Relaxed structures: Al6As5P

Films of Al6As5P with (10-10) faces were cut to different thicknesses. Each has the bulk's composition, and bare surfaces. Indices refer to the conventional cell of the ordered crystal (P31m). On the hexagonal axes of the simpler crystal in which As and P aren't told apart, (10-10) is of the type {11-20}. The in-plane lattice was held at the bulk's, and all atoms relaxed.

The (10-10) surface of Al6As5P (P31m), 12.1 Å film, relaxed in PBE:
24
Lattice="6.9544 0 0 0 6.5969 0 0 0 23.0497" pbc="T T F"
As 5.697 0.813 6.323
As 1.291 4.123 6.287
Al 6.185 3.086 7.002
Al 0.802 6.372 7.067
Al 4.617 0.092 8.431
Al 2.268 3.293 8.407
P 2.33 0.87 8.516
As 4.592 4.18 8.507
Al 1.204 0.078 10.496
As 5.795 0.879 10.495
Al 5.777 3.371 10.545
As 1.167 4.177 10.465
Al 2.3 3.371 12.505
Al 4.681 0.078 12.553
As 2.318 0.879 12.555
As 4.644 4.177 12.585
P 5.807 0.87 14.534
As 1.115 4.18 14.543
Al 1.14 0.092 14.618
Al 5.745 3.293 14.643
Al 2.708 3.086 16.048
Al 4.279 6.372 15.983
As 2.22 0.813 16.727
As 4.768 4.123 16.763
